Crystal record: SiGeTe2I2 (P-1)

This crystal was built from SiTeI (C2/m) by replacing 50% of the Si by Ge in an ordered pattern.

We optimised the atoms and lattice with plane-wave r2SCAN+D3(BJ) in our DFT code, keeping the symmetry. We then ran G0W0@r2SCAN (VASP) on the result. For comparison we relaxed it with rVV10 (our DFT code).

Computing times, on virtual CPUs of a shared AMD EPYC server
Method | k-points | One run
r2SCAN+D3(BJ) (our DFT code) | 4×4×4 | 1.9 min on 2 CPUs
r2SCAN+D3(BJ) (VASP) | 4×4×4 | not given
rVV10 (our DFT code) | 4×4×4 | 77 s on 2 CPUs
r2SCAN+rVV10 (our DFT code) | 4×4×4 | 53 s on 2 CPUs
HSE06+D3(BJ) (VASP) | 2×2×2 | not given
HSE12s (VASP) | 2×2×2 | not given
G0W0@r2SCAN (VASP) | 2×2×2 | not given
evGW0@r2SCAN (VASP) | 2×2×2 | not given
One run is the wall time to compute the 12-atom cell from scratch, at fixed geometry with those k-points, plus any analysis of its bands, orbitals and charges, which differs between methods.

The G0W0@r2SCAN gap is rough, as its basis and k-mesh aren't fully converged. Spin-orbit coupling is left out of the properties listed below, though the crystal holds I and Te. The formation energy's elemental references include the I2 molecule.

data_SiGeTe2I2
_symmetry_space_group_name_H-M 'P-1'
_symmetry_Int_Tables_number 2
_cell_length_a 7.802
_cell_length_b 7.919
_cell_length_c 8.077
_cell_angle_alpha 90.02
_cell_angle_beta 114.84
_cell_angle_gamma 104.66
loop_
_atom_site_label
_atom_site_fract_x
_atom_site_fract_y
_atom_site_fract_z
Si1 0.0587 0.2646 0.172
Ge1 0.0449 0.7613 0.1536
Te1 0.2836 0.5686 0.3104
Te2 0.2843 0.0733 0.3089
I1 0.2544 0.3133 0.7828
I2 0.7576 0.1896 0.213

Property | r2SCAN+D3(BJ) | G0W0@r2SCAN | rVV10
Band gap (eV) | 0.86 | 1.61 | 0.08
Formation energy (eV/atom) | −0.299 | n/a | −0.283
Volume per atom (Å³) | 36.24 | n/a | 36.37
Bulk modulus (GPa) | n/a | n/a | 20
Harmonic-mean electron mass (m_e) | 0.181 | n/a | n/a

In r2SCAN+D3(BJ) the gap is direct in this ordered cell; the valence edge is mainly Te p. The self-consistent evGW0@r2SCAN in the program VASP gives a band gap of 1.72 eV. BEEF-vdW in the program VASP disagrees on the volume per atom, giving 41.54 Å³.

At 0 K, r2SCAN+D3(BJ) finds no imaginary vibration at the zone centre.